Crystal record: OsIrGe (P4/nmm)

OsIrGe was modelled from RuPdGe (P4/nmm; itself made from PdNiGe by substitution) by replacing Pd by Ir, then replacing Ru by Os.

Method
We optimised the atoms and lattice with plane-wave PBEsol in VASP, keeping the symmetry. For comparison we relaxed it with the machine-learned potential SevenNet-l3i5.

Computing times, on virtual CPUs of a shared server
Method | k-points | One run
PBEsol (VASP) | 11×11×7 | 2.1 min on 1 CPU
SevenNet-l3i5 | n/a | 1.1 s on 1 CPU
One run is the wall time to compute the 6-atom cell from scratch, at fixed geometry with those k-points, plus any analysis of its bands, orbitals and charges, which differs between methods.

A machine-learned potential finds that this structure, once disturbed, distorts and gains at least 127 meV per atom. The density of states is a broadened average over interpolated bands, and can be 20% or more from the value at the Fermi level itself.

Properties
Method | Formation energy (eV/atom) | Volume per atom (Å³) | Density of states at E_F (states/eV per atom)
PBEsol | 0.272 | 15.15 | 1.05
SevenNet-l3i5 | 0.060 | 15.38 | n/a

It has no band gap in PBEsol, and the states at the Fermi level are mainly Ir d and Os d.

Stability
At 0 K, SevenNet-l3i5 finds it unstable against strain. In PBEsol it is unstable against its elements.

Structure
The crystal is tetragonal, P4/nmm (No. 129, origin choice 1), with a = 3.864 Å, c = 6.087 Å. Its sites are Ge 2c (1/2, 0, 0.296); Os 2a (0, 0, 0); Ir 2c (0, 1/2, 0.303).